Computed properties of HfNbAl6 (C2/m)

The starting structure is that of HfAl3 (I4/mmm), with half of the Hf replaced by Nb in one ordered arrangement.

Method
The DFT code relaxed the cell in PBE, with the DFT code's soft PAW datasets, plane waves to 420 eV, Gaussian smearing of 0.1 eV. A copy was also relaxed with the machine-learned potential PET-MAD-S 1.6.

Computing times, on virtual CPUs of a shared Intel Xeon (Granite Rapids) server
Method | k-points | One run
PBE | 10×10×5 | 70 s on 2 CPUs
r2SCAN | 10×10×5 | 3 min on 1 CPU
PET-MAD-S 1.6 | n/a | under 1 s on 1 CPU
One run is the wall time to compute the 8-atom cell from scratch, at fixed geometry with those k-points, plus any analysis of its bands, orbitals and charges, which differs between methods.

The density of states is a broadened average over interpolated bands, and can be 20% or more from the value at the Fermi level itself.

Structure
The crystal is monoclinic (C2/m). Its primitive cell in JSON:
{"lattice_angstrom": [[4.8058, -1.9455, 0.0002], [4.8058, 1.9455, 0.0002], [-3.1665, 0.0, 7.1289]], "species": ["Al", "Al", "Al", "Al", "Al", "Al", "Nb", "Hf"], "fractional": [[0.4986, 0.4986, 0.7549], [0.7505, 0.7505, 0.628], [0.2507, 0.2507, 0.8774], [0.5014, 0.5014, 0.2451], [0.7493, 0.7493, 0.1226], [0.2495, 0.2495, 0.372], [0.0, 0.0, 0.0], [0.0, 0.0, 0.5]]}

Properties
Property | PBE | PET-MAD-S 1.6
Formation energy (eV/atom) | −0.406 | −0.442
Volume per atom (Å³) | 16.66 | 16.38
Bulk modulus (GPa) | n/a | 116
Density of states at E_F (states/eV per atom) | 0.27 | n/a
Highest phonon at Γ (cm⁻¹) | 338 | 340

It has no band gap in PBE, and the states at the Fermi level are mainly Hf d and Nb d.

Stability
At 0 K, PBE finds no imaginary vibration at the zone centre.